Relaxed structures: NaRhO2

In strained NaRhO2, one Rh atom in 7 was replaced by Ni, Ru or Pt. All runs used one cell of 28 atoms, in which the atoms and the lattice normal to the strained plane relaxed.

NaRhO2 (R-3m), under +0.75% of biaxial strain in the (0001) plane, relaxed in PBEsol (VASP):
{"group": "R-3m", "cell": {"a": 3.145, "c": 15.129}, "sites": [["Na", "3a", 0, 0, 0], ["O", "6c", 0, 0, 0.2316], ["Rh", "3b", 0, 0, 0.5]]}

Ni substituting for Rh in NaRhO2 (R-3m), under +0.75% of biaxial strain in the (0001) plane, 1 in 7, spin-polarized, relaxed in PBEsol (VASP):
{"group": "R-3", "cell": {"a": 8.322, "c": 15.113}, "sites": [["Na", "3a", 0, 0, 0], ["Na", "18f", 0.0473, 0.2356, 0.6652], ["Ni", "3b", 0, 0, 0.5], ["O", "6c", 0, 0, 0.2304], ["O", "18f", 0.0474, 0.2385, 0.8977], ["O", "18f", 0.0485, 0.242, 0.4351], ["Rh", "18f", 0.0487, 0.2396, 0.1666]]}

Ru substituting for Rh in NaRhO2 (R-3m), under +0.75% of biaxial strain in the (0001) plane, 1 in 7, spin-polarized, relaxed in PBEsol (VASP):
{"group": "R-3", "cell": {"a": 8.322, "c": 15.133}, "sites": [["Na", "3a", 0, 0, 0], ["Na", "18f", 0.0476, 0.2393, 0.667], ["O", "6c", 0, 0, 0.2324], ["O", "18f", 0.0474, 0.2385, 0.4356], ["O", "18f", 0.0477, 0.238, 0.8984], ["Rh", "18f", 0.0476, 0.2379, 0.1668], ["Ru", "3b", 0, 0, 0.5]]}

Pt substituting for Rh in NaRhO2 (R-3m), under +0.75% of biaxial strain in the (0001) plane, 1 in 7, spin-polarized, relaxed in PBEsol (VASP):
{"group": "R-3", "cell": {"a": 8.322, "c": 15.226}, "sites": [["Na", "3a", 0, 0, 0], ["Na", "18f", 0.0497, 0.239, 0.6659], ["O", "6c", 0, 0, 0.2326], ["O", "18f", 0.0476, 0.2378, 0.8983], ["O", "18f", 0.0488, 0.2447, 0.4343], ["Pt", "3b", 0, 0, 0.5], ["Rh", "18f", 0.0461, 0.2358, 0.1669]]}
